Relaxed structures: GeSi2N4

In GeSi2N4, every Si atom was replaced by Sn or Hf. Each began in the structure of GeSi2N4, and the atoms and the lattice relaxed within its symmetry.

GeSn2N4 (Pm), relaxed in PBE (VASP):
{"group": "Pm", "cell": {"a": 8.419, "b": 3.347, "c": 8.658, "beta": 118.32}, "sites": [["Ge", "1a", 0.3929, 0, 0.2261], ["Ge", "1b", 0.24, 0.5, 0.8441], ["N", "1a", 0.0103, 0, 0.3769], ["N", "1a", 0.3108, 0, 0.9784], ["N", "1a", 0.6421, 0, 0.3171], ["N", "1a", 0.6455, 0, 0.6513], ["N", "1b", 0.3118, 0.5, 0.2799], ["N", "1b", 0.335, 0.5, 0.6904], ["N", "1b", 0.748, 0.5, 0.0225], ["N", "1b", 0.9906, 0.5, 0.7023], ["Sn", "1a", 0.7542, 0, 0.1558], ["Sn", "1a", 0.8468, 0, 0.5764], ["Sn", "1b", 0.1705, 0.5, 0.4243], ["Sn", "1b", 0.6016, 0.5, 0.7545]]}

GeHf2N4 (Pm), relaxed in PBE (VASP):
{"group": "Pm", "cell": {"a": 8.351, "b": 3.392, "c": 8.468, "beta": 115.78}, "sites": [["Ge", "1a", 0.3928, 0, 0.2311], ["Ge", "1b", 0.2352, 0.5, 0.8479], ["Hf", "1a", 0.7614, 0, 0.1551], ["Hf", "1a", 0.8518, 0, 0.5646], ["Hf", "1b", 0.1624, 0.5, 0.4396], ["Hf", "1b", 0.6053, 0.5, 0.7511], ["N", "1a", 0.008, 0, 0.3656], ["N", "1a", 0.2839, 0, 0.9795], ["N", "1a", 0.637, 0, 0.3117], ["N", "1a", 0.6785, 0, 0.6722], ["N", "1b", 0.0006, 0.5, 0.6673], ["N", "1b", 0.3195, 0.5, 0.3022], ["N", "1b", 0.3426, 0.5, 0.6968], ["N", "1b", 0.7209, 0.5, 0.0151]]}
